Magnetic moments of SrMn4Cu5Zn2 (P4/mbm)

The starting structure is that of CaCu9Cd2 (P4/mbm), with the Cu on one of its sites replaced by Mn, Ca replaced by Sr, and Cd replaced by Zn.

VASP relaxed the atoms and the lattice in PBE, with PBE PAW potentials (Mn_pv, Cu, Zn, Sr_sv), a 520 eV cutoff, Gaussian smearing of 0.1 eV and 3×3×5 k-points along the computed cell's own vectors. The spins are collinear and spin–orbit coupling is left out, so no moment has an orbital part. An atom's moment is the part within a sphere round it, so the atoms' moments needn't add up to the cell's. In a test, such moments on V to Ni lay typically 0.2 to 0.4 μB from measured ordered moments. In a test, a search of spin orders like the one below ended with antiparallel spins for three in four known antiferromagnets, and with parallel ones for seven in eight ferromagnets.

Computing times, on virtual CPUs of a shared server
Method | k-points | Work | Runs | Total CPU time
PBE (VASP) | 3×3×5 | 1 cell of 24 atoms, relaxed | 5 | 4.1 h
A total includes any relaxation, mostly from another method's geometry, and further runs for band edges, spin states, other properties or references, whose cells and meshes can differ.

The PBE formation energy is against the pure elements, each relaxed by the same method, and has no fitted corrections. In a test on known compounds, such values lay typically 0.05 eV per atom from measured enthalpies, and over 0.18 in one case of ten.

The crystal is tetragonal, P4/mbm (No. 127), with a = 8.462 Å, c = 5.227 Å. These and the sites are of the conventional cell, and the computed one has 24 atoms.

Element | Site | Position | Spin moment in PBE (μB)
Mn | 8k | 0.1790, 0.3210, 0.2456 | 3.41
Cu | 8j | 0.2105, 0.0632, 1/2 | 0.07
Cu | 2c | 0, 1/2, 1/2 | 0.08
Zn | 4g | 0.3844, 0.1156, 0 | −0.05
Sr | 2a | 0, 0, 0 | −0.03

Net spin moment of the 24-atom cell: PBE gives 28.64 μB
Formation energy: PBE gives 0.153 eV/atom
Volume: PBE gives 15.59 Å³ per atom

In PBE the state given has parallel spins, and no gap or one of under 0.1 eV. Its spins started with sizes of 4 μB on Mn. The crystal was first relaxed from a start with parallel spins, and two other patterns of signs were then tried at that geometry. The first state is the one given. The nearest other had antiparallel spins that cancel, and lay 15 meV per atom of Mn above it. An order that wasn't tried may lie lower. The relaxation kept the symmetry of the atoms and their starting spins. Any distortions of under 0.02 Å were then averaged out.

As the formation energy is positive, the crystal is unstable against its elements in this method.